Crystal record: Bi2GaAlO6 (P-6m2)

The starting structure is that of InGaO3 (P6_3/mmc), with half of the Ga replaced by Al and In replaced by Bi in one ordered arrangement.

The geometry is from PBEsol (VASP, 520 eV cutoff) under symmetry constraints. Single-point runs followed with the hybrid PBE0@PBE (GPAW). Values from the machine-learned potential SevenNet-0+D3(BJ) follow a separate relaxation.

Computing times, on virtual CPUs of a shared server
Method | k-points | One run
PBEsol (VASP) | 9×9×2 | not given
PBE0@PBE (GPAW) | 5×5×1 | 3.2 min on 2 CPUs
SevenNet-0+D3(BJ) | n/a | under 1 s on 1 CPU
One run is the wall time to compute the 10-atom cell from scratch, at fixed geometry with those k-points, plus any analysis of its bands, orbitals and charges, which differs between methods.

A machine-learned potential finds that this structure, once disturbed, distorts and gains at least 88 meV per atom. The PBE0@PBE k-mesh misses a band edge, which was reached by a step of 0.20 eV along the PBEsol bands. Spin-orbit coupling is left out of the properties listed below, though the crystal holds Bi.

The crystal is hexagonal (P-6m2). Its primitive cell in POSCAR format:
Bi2GaAlO6
1.0
3.542 0 0
-1.771 3.0674 0
0 0 12.0779
O Al Ga Bi
6 1 1 2
Direct
0.3333 0.6667 0.1497
0.6667 0.3333 0.6572
0.6667 0.3333 0.3428
0.3333 0.6667 0.8503
0 0 0
0 0 0.5
0.3333 0.6667 0
0.6667 0.3333 0.5
0 0 0.2462
0 0 0.7538

Property | Method and value
Band gap (eV) | PBEsol gives 1.28, PBE0@PBE gives 3.17
Formation energy (eV/atom) | PBEsol gives −1.770, SevenNet-0+D3(BJ) gives −1.803
Volume per atom (Å³) | PBEsol gives 13.12, SevenNet-0+D3(BJ) gives 13.23
Bulk modulus (GPa) | SevenNet-0+D3(BJ) gives 162

In PBEsol the gap is indirect; the valence edge is mainly O p; the conduction edge is mainly Bi p. mBJ in the program VASP has no result, as it failed a test of convergence.

At 0 K, SevenNet-0+D3(BJ) finds it unstable, with imaginary vibration in a supercell of 40 atoms (down to 111i cm⁻¹).